Cubic Mn4ZnAlO8 from first principles

The starting structure is that of CoZnFe4O8 (F-43m), with Fe replaced by Mn, and Co replaced by Al.

Method
VASP relaxed the atoms and the lattice in PBE+U, with PBE PAW potentials (O, Al, Mn_pv, Zn), a 520 eV cutoff, Gaussian smearing of 0.05 eV, U = 3.9 eV on Mn d and 5×5×5 k-points along the computed cell's own vectors. r2SCAN was run once at that geometry, with no U, from the same starting spins. The spins are collinear and spin–orbit coupling is left out, so no moment has an orbital part. An atom's moment is the part within a sphere round it, so the atoms' moments needn't add up to the cell's. In a test, such moments on V to Ni lay typically 0.2 to 0.4 μB from measured ordered moments. In a test, a search of spin orders like the one below ended with antiparallel spins for three in four known antiferromagnets, and with parallel ones for seven in eight ferromagnets.

Computing times, on virtual CPUs of a shared Intel Xeon server
Method | k-points | Work | Runs | Total CPU time
PBE+U (VASP) | 5×5×5 | 1 cell of 14 atoms, relaxed | 6 | 2.1 h
r2SCAN (VASP) | 5×5×5 | 1 cell of 14 atoms, fixed geometry | 1 | 8.8 min
A total includes any relaxation, mostly from another method's geometry, and further runs for band edges, spin states, other properties or references, whose cells and meshes can differ.

A machine-learned potential finds that the relaxed structure, once disturbed, distorts and gains about 40 meV per atom or more. In a metal, r2SCAN tends to overstate moments. The PBE+U formation energy is against the pure elements, each relaxed by the same method but with no U on Mn. It includes the fitted corrections of Wang et al. (2021) that the Materials Project uses: −0.687 eV for each O and −1.668 eV for each Mn. In a test on known compounds, such values lay typically 0.05 eV per atom from measured enthalpies, and over 0.18 in one case of ten. It doesn't show whether the crystal is stable against other compounds.

Structure
The crystal is cubic, F-43m (No. 216), with a = 8.546 Å. These and the sites are of the conventional cell, and the computed one has 14 atoms.

Element | Site | Position | Spin moment in PBE+U (μB) | Spin moment in r2SCAN (μB)
O | 16e | 0.1346, 0.1346, 0.8654 | −0.10 | 0.00
O | 16e | 0.1250, 0.1250, 0.3750 | −0.04 | 0.03
Al | 4c | 1/4, 1/4, 1/4 | 0.03 | 0.03
Mn | 16e | 0.1253, 0.1253, 0.6253 | 4.23 | 4.04
Zn | 4a | 0, 0, 0 | 0.04 | 0.05

Results
Property | Method and value
Net spin moment of the 14-atom cell | PBE+U gives 17.00 μB, r2SCAN gives 17.00 μB
Formation energy | PBE+U gives −2.148 eV/atom
Volume | PBE+U gives 11.15 Å³ per atom

In PBE+U the state given has parallel spins, and no gap or one of under 0.1 eV. Its spins started with sizes of 5 μB on Mn. The crystal was first relaxed from a start with parallel spins, and two other patterns of signs were then tried at that geometry. The first state is the one given. The nearest other had antiparallel spins that cancel, and lay 15 meV per atom of Mn above it. An order that wasn't tried may lie lower. The relaxation kept the symmetry of the atoms and their starting spins. Any distortions of under 0.02 Å were then averaged out.